Computed properties of K2PbSe2 (P-3m1)

This crystal was built from Na2PbSe2 (P-3m1) by replacing Na by K.

VASP relaxed the cell in HSE06, with PBE PAW potentials (K_sv, Se, Pb_d), a 520 eV cutoff, Gaussian smearing of 0.02 eV, 25% exact exchange screened at 0.2 1/Å, and energies, forces and stresses corrected to twice the k-points along each axis by r2SCAN's change. A copy was also relaxed with r2SCAN (VASP) and the machine-learned potential PET-OMAD-S.

Computing times, on virtual CPUs of a shared Intel Xeon server
Method | k-points | One run
HSE06 (VASP) | 5×5×3 | not given
r2SCAN (VASP) | 7×7×4 | not given
r2SCAN+D3(BJ) (GPAW) | 7×7×4 | 3.7 min on 2 CPUs
TASK (VASP) | 7×7×4 | not given
r2SCANh (VASP) | 4×4×2 | not given
PET-OMAD-S | n/a | under 1 s on 1 CPU
One run is the wall time to compute the 5-atom cell from scratch, at fixed geometry with those k-points, plus any analysis of its bands, orbitals and charges, which differs between methods. Semilocal runs correct the energies, forces and stresses of HSE06 (VASP) for a coarse k-mesh, and a single run's time leaves them out.

A machine-learned potential finds that this structure, once disturbed, distorts and gains at least 90 meV per atom. Spin-orbit coupling is left out of the properties listed below, though the crystal holds Pb.

data_K2PbSe2
_symmetry_space_group_name_H-M 'P-3m1'
_symmetry_Int_Tables_number 164
_cell_length_a 4.952
_cell_length_b 4.952
_cell_length_c 7.851
_cell_angle_alpha 90
_cell_angle_beta 90
_cell_angle_gamma 120
loop_
_atom_site_label
_atom_site_fract_x
_atom_site_fract_y
_atom_site_fract_z
K1 0.3333 0.6667 0.3521
Se1 0.6667 0.3333 0.1964
Pb1 0 0 0

Property | HSE06 | r2SCAN | PET-OMAD-S
Band gap (eV) | 1.79 | 1.42 | n/a
Formation energy (eV/atom) | −0.863 | −0.958 | −0.800
Volume per atom (Å³) | 33.35 | 33.15 | 32.10
Bulk modulus (GPa) | n/a | n/a | 25
Harmonic-mean electron mass (m_e) | n/a | 0.498 | n/a
Shear modulus (GPa) | n/a | n/a | 10

In HSE06 the gap is indirect.

At 0 K, PBEsol in the program VASP finds a vibration that is very soft or unstable.